Crystal record: Co2NiPtGe2Si2 (P4mm)

This crystal was modelled from CoNiGeSi (Pmm2; itself made from NiSi by substitution) by making a 2 + 2 superlattice of Ni and Pt (001) planes ({001} on the underlying tetragonal axes).

Method
PBEsol: plane-wave DFT (VASP), gave the structure
PET-OMat-S: machine-learned potential, relaxed for itself

Computing times, on virtual CPUs of a shared server
Method | k-points | One run
PBEsol (VASP) | 11×9×2 | 9.2 min on 16 CPUs
PET-OMat-S | n/a | under 1 s on 1 CPU
One run is the wall time to compute the 16-atom cell from scratch, at fixed geometry with those k-points, plus any analysis of its bands, orbitals and charges, which differs between methods.

The density of states is a broadened average over interpolated bands, and can be 20% or more from the value at the Fermi level itself. The orbitals' densities at the program's own Fermi level add up to more than the PBEsol density of states. Two such values in three are over 10% too low, and some by half. The spins were started parallel, and another order may lie lower.

Properties
Formation energy (eV/atom): PBEsol gives −0.369, PET-OMat-S gives −0.293
Spin moment per atom (μB): PBEsol gives 0.03
Volume per atom (Å³): PBEsol gives 12.65, PET-OMat-S gives 13.10
Bulk modulus (GPa): PET-OMat-S gives 168
Density of states within 0.4 eV of E_F (states/eV per atom): PBEsol gives 0.51

It has no band gap in PBEsol, and the states at the Fermi level are mainly Co d. Local-orbital PBE in the program CP2K has no result, as it didn't converge within the allowed steps.

Stability
At 0 K, PET-OMat-S finds it unstable, with imaginary vibration in a supercell of 64 atoms (down to 45i cm⁻¹).

Structure
The crystal is tetragonal (P4mm). Its primitive cell in POSCAR format:
Co2NiPtGe2Si2
1.0
3.214 0 0
0 3.214 0
0 0 19.5917
Si Co Pt Ni Ge
4 4 2 2 4
Direct
0 0 0.2097
0 0 0.4694
0 0 0.7114
0 0 0.9519
0 0 0.073
0 0 0.3301
0 0 0.5914
0 0 0.8336
0.5 0.5 0.1611
0.5 0.5 0.4217
0.5 0.5 0.6709
0.5 0.5 0.9106
0.5 0.5 0.0305
0.5 0.5 0.292
0.5 0.5 0.552
0.5 0.5 0.7907